Relaxed structures: Nb2Cr2CN

Films of Nb2Cr2CN with (010) faces were cut to different thicknesses. Each has the bulk's composition, and bare surfaces. Indices refer to the conventional cell of the ordered crystal (P21/m). On the tetragonal axes of the simpler crystal in which C and N aren't told apart, (010) is of the type {100}. The in-plane lattice was held at the bulk's, and all atoms relaxed.

The (010) surface of Nb2Cr2CN (P21/m), 4.6 Å film, spin-polarized, relaxed in PBEsol (doubtful):
18
Lattice="7.2191 0 0 -0.0037 6.0833 0 0 0 16.0349" pbc="T T F"
C 1.015 0.759 6.41
N 1.032 3.807 6.502
Nb 6.203 0.766 6.581
Cr 2.952 3.791 6.556
Nb 6.278 3.795 6.604
Cr 2.951 0.771 6.674
Nb 1.098 2.259 8.017
Cr 4.083 2.318 8.017
N 6.105 2.263 8.017
Nb 1.112 5.341 8.017
Cr 4.063 5.284 8.017
C 6.112 5.333 8.017
Cr 2.951 0.771 9.361
Nb 6.278 3.795 9.43
Nb 6.203 0.766 9.454
N 1.032 3.807 9.533
Cr 2.952 3.791 9.478
C 1.015 0.759 9.625

The (010) surface of Nb2Cr2CN (P21/m), 7.6 Å film, spin-polarized, relaxed in PBEsol (doubtful):
30
Lattice="7.2191 0 0 -0.0037 6.0833 0 0 0 19.0697" pbc="T T F"
C 1.048 0.756 6.398
N 1.074 3.806 6.44
Nb 6.218 0.784 6.538
Nb 6.312 3.783 6.541
Cr 2.958 0.78 6.671
Cr 2.947 3.784 6.696
C 6.11 5.323 7.947
Nb 1.127 2.27 7.993
Cr 4.139 2.305 8.034
N 6.12 2.279 7.966
Nb 1.115 5.332 8
Cr 4.108 5.298 8.029
Nb 6.082 0.735 9.535
C 1.047 0.762 9.535
Cr 3.013 0.774 9.535
N 1.017 3.798 9.535
Cr 2.984 3.783 9.535
Nb 6.034 3.824 9.535
Cr 4.139 2.305 11.036
Cr 4.108 5.298 11.041
Nb 1.127 2.27 11.077
N 6.12 2.279 11.104
Nb 1.115 5.332 11.069
C 6.11 5.323 11.123
Cr 2.958 0.78 12.399
Cr 2.947 3.784 12.374
Nb 6.218 0.784 12.531
Nb 6.312 3.783 12.529
N 1.074 3.806 12.63
C 1.048 0.756 12.672
